Relaxed structures: HfO2

In HfO2, one Hf atom in 8 was replaced by Cu, Zr or Sn. All runs used one cell of 24 atoms, in which the atoms and the lattice relaxed.

Cu substituting for Hf in HfO2 (P42/nmc), 1 in 8, spin-polarized, relaxed in PBEsol (VASP):
{"group": "I-4m2", "cell": {"a": 7.121, "c": 10.069}, "sites": [["Cu", "2d", 0, 0.5, 0.75], ["Hf", "2c", 0, 0.5, 0.25], ["Hf", "4e", 0, 0, 0.2519], ["Hf", "8g", 0.2481, 0.2481, 0.5], ["O", "8i", 0, 0.2132, 0.6067], ["O", "8i", 0, 0.2166, 0.1084], ["O", "8i", 0, 0.2731, 0.3636], ["O", "8i", 0, 0.2777, 0.8614]]}

Zr substituting for Hf in HfO2 (P42/nmc), 1 in 8, relaxed in PBEsol (VASP):
{"group": "I-4m2", "cell": {"a": 7.113, "c": 10.273}, "sites": [["Hf", "2d", 0, 0.5, 0.75], ["Hf", "4e", 0, 0, 0.2506], ["Hf", "8g", 0.2498, 0.2498, 0], ["O", "8i", 0, 0.2477, 0.148], ["O", "8i", 0, 0.2493, 0.6491], ["O", "8i", 0, 0.2499, 0.3992], ["O", "8i", 0, 0.2524, 0.8989], ["Zr", "2c", 0, 0.5, 0.25]]}

Sn substituting for Hf in HfO2 (P42/nmc), 1 in 8, relaxed in PBEsol (VASP):
{"group": "I-4m2", "cell": {"a": 7.122, "c": 10.26}, "sites": [["Hf", "2d", 0, 0.5, 0.75], ["Hf", "4e", 0, 0, 0.2526], ["Hf", "8g", 0.2497, 0.2497, 0.5], ["O", "8i", 0, 0.2282, 0.3997], ["O", "8i", 0, 0.231, 0.8982], ["O", "8i", 0, 0.2604, 0.6473], ["O", "8i", 0, 0.2613, 0.1469], ["Sn", "2c", 0, 0.5, 0.25]]}
